Relaxed structures: ZrAuAl2

In ZrAuAl2, one Al atom in 16 was replaced by Zn or Hg. All runs used one cell of 32 atoms, in which the atoms and the lattice relaxed.

ZrAuAl2 (P4/mmm), relaxed in vdW-DF2 (VASP):
{"group": "P4/mmm", "cell": {"a": 4.313, "c": 4.046}, "sites": [["Al", "2e", 0, 0.5, 0.5], ["Au", "1c", 0.5, 0.5, 0], ["Zr", "1a", 0, 0, 0]]}

ZrAuAl2 (P4/mmm), relaxed in r2SCAN+SOC (our DFT code):
{"group": "P4/mmm", "cell": {"a": 4.17, "c": 3.982}, "sites": [["Al", "2e", 0, 0.5, 0.5], ["Au", "1c", 0.5, 0.5, 0], ["Zr", "1a", 0, 0, 0]]}

Zn substituting for Al in ZrAuAl2 (P4/mmm), 1 in 16, relaxed in r2SCAN (our DFT code):
{"group": "Immm", "cell": {"a": 8.347, "b": 8.347, "c": 15.957}, "sites": [["Al", "2a", 0, 0, 0], ["Al", "2c", 0, 0, 0.5], ["Al", "2d", 0, 0.5, 0], ["Al", "4i", 0, 0, 0.2502], ["Al", "4j", 0, 0.5, 0.25], ["Al", "8k", 0.25, 0.25, 0.25], ["Al", "8n", 0.2463, 0.2515, 0.5], ["Au", "8l", 0, 0.2494, 0.3733], ["Au", "8l", 0, 0.2494, 0.1253], ["Zn", "2b", 0, 0.5, 0.5], ["Zr", "8m", 0.2496, 0.5, 0.1245], ["Zr", "8m", 0.2499, 0.5, 0.3748]]}

Zn substituting for Al in ZrAuAl2 (P4/mmm), 1 in 16, relaxed in PBEsol (our DFT code):
{"group": "Immm", "cell": {"a": 8.309, "b": 8.313, "c": 15.834}, "sites": [["Al", "2b", 0, 0.5, 0.5], ["Al", "2c", 0, 0, 0.5], ["Al", "2d", 0, 0.5, 0], ["Al", "4i", 0, 0, 0.2501], ["Al", "4j", 0, 0.5, 0.2498], ["Al", "8k", 0.25, 0.25, 0.25], ["Al", "8n", 0.2458, 0.2482, 0], ["Au", "8l", 0, 0.2504, 0.1264], ["Au", "8l", 0, 0.2506, 0.3748], ["Zn", "2a", 0, 0, 0], ["Zr", "8m", 0.2496, 0, 0.3755], ["Zr", "8m", 0.2498, 0, 0.1253]]}

Zn substituting for Al in ZrAuAl2 (P4/mmm), 1 in 16, relaxed in vdW-DF2 (VASP):
{"group": "Immm", "cell": {"a": 8.614, "b": 8.621, "c": 16.241}, "sites": [["Al", "2a", 0, 0, 0], ["Al", "2b", 0, 0.5, 0.5], ["Al", "2c", 0, 0, 0.5], ["Al", "4i", 0, 0, 0.2503], ["Al", "4j", 0, 0.5, 0.2496], ["Al", "8k", 0.25, 0.25, 0.25], ["Al", "8n", 0.2488, 0.2526, 0], ["Au", "8m", 0.2488, 0, 0.3724], ["Au", "8m", 0.25, 0.5, 0.3749], ["Zn", "2d", 0, 0.5, 0], ["Zr", "8l", 0, 0.249, 0.1255], ["Zr", "8l", 0, 0.2503, 0.3756]]}

Zn substituting for Al in ZrAuAl2 (P4/mmm), 1 in 16, relaxed in r2SCAN+SOC (our DFT code):
{"group": "Immm", "cell": {"a": 8.329, "b": 8.329, "c": 15.961}, "sites": [["Al", "2a", 0, 0, 0], ["Al", "2b", 0, 0.5, 0.5], ["Al", "2c", 0, 0, 0.5], ["Al", "4i", 0, 0, 0.2502], ["Al", "4j", 0, 0.5, 0.25], ["Al", "8k", 0.25, 0.25, 0.25], ["Al", "8n", 0.2484, 0.2538, 0], ["Au", "8m", 0.2493, 0, 0.3731], ["Au", "8m", 0.2494, 0, 0.1254], ["Zn", "2d", 0, 0.5, 0], ["Zr", "8l", 0, 0.2501, 0.1251], ["Zr", "8l", 0, 0.2504, 0.3755]]}

Hg substituting for Al in ZrAuAl2 (P4/mmm), 1 in 16, relaxed in r2SCAN (our DFT code):
{"group": "Immm", "cell": {"a": 8.356, "b": 8.391, "c": 16.061}, "sites": [["Al", "2a", 0, 0, 0], ["Al", "2b", 0, 0.5, 0.5], ["Al", "2c", 0, 0, 0.5], ["Al", "4i", 0, 0, 0.2508], ["Al", "4j", 0, 0.5, 0.2506], ["Al", "8k", 0.25, 0.25, 0.25], ["Al", "8n", 0.2495, 0.247, 0], ["Au", "8m", 0.2453, 0, 0.3682], ["Au", "8m", 0.2496, 0.5, 0.3748], ["Hg", "2d", 0, 0.5, 0], ["Zr", "8l", 0, 0.247, 0.1271], ["Zr", "8l", 0, 0.2507, 0.376]]}

Hg substituting for Al in ZrAuAl2 (P4/mmm), 1 in 16, relaxed in PBEsol (our DFT code):
{"group": "Immm", "cell": {"a": 8.324, "b": 8.349, "c": 15.927}, "sites": [["Al", "2a", 0, 0, 0], ["Al", "2b", 0, 0.5, 0.5], ["Al", "2c", 0, 0, 0.5], ["Al", "4i", 0, 0, 0.251], ["Al", "4j", 0, 0.5, 0.2505], ["Al", "8k", 0.25, 0.25, 0.25], ["Al", "8n", 0.2493, 0.2485, 0], ["Au", "8m", 0.2456, 0, 0.3694], ["Au", "8m", 0.2496, 0.5, 0.3748], ["Hg", "2d", 0, 0.5, 0], ["Zr", "8l", 0, 0.2469, 0.1273], ["Zr", "8l", 0, 0.2509, 0.3759]]}

Hg substituting for Al in ZrAuAl2 (P4/mmm), 1 in 16, relaxed in vdW-DF2 (VASP):
{"group": "Immm", "cell": {"a": 8.621, "b": 8.672, "c": 16.381}, "sites": [["Al", "2b", 0, 0.5, 0.5], ["Al", "2c", 0, 0, 0.5], ["Al", "2d", 0, 0.5, 0], ["Al", "4i", 0, 0, 0.2501], ["Al", "4j", 0, 0.5, 0.2508], ["Al", "8k", 0.25, 0.25, 0.25], ["Al", "8n", 0.2498, 0.2557, 0], ["Au", "8m", 0.2436, 0.5, 0.3665], ["Au", "8m", 0.2484, 0, 0.3751], ["Hg", "2a", 0, 0, 0], ["Zr", "8l", 0, 0.2494, 0.3763], ["Zr", "8l", 0, 0.2546, 0.1277]]}

Hg substituting for Al in ZrAuAl2 (P4/mmm), 1 in 16, relaxed in r2SCAN+SOC (our DFT code):
{"group": "Immm", "cell": {"a": 8.336, "b": 8.367, "c": 16.068}, "sites": [["Al", "2a", 0, 0, 0], ["Al", "2b", 0, 0.5, 0.5], ["Al", "2c", 0, 0, 0.5], ["Al", "4i", 0, 0, 0.2508], ["Al", "4j", 0, 0.5, 0.2507], ["Al", "8k", 0.25, 0.25, 0.25], ["Al", "8n", 0.2494, 0.2473, 0], ["Au", "8m", 0.2454, 0, 0.3682], ["Au", "8m", 0.2498, 0.5, 0.3747], ["Hg", "2d", 0, 0.5, 0], ["Zr", "8l", 0, 0.2472, 0.127], ["Zr", "8l", 0, 0.2507, 0.376]]}
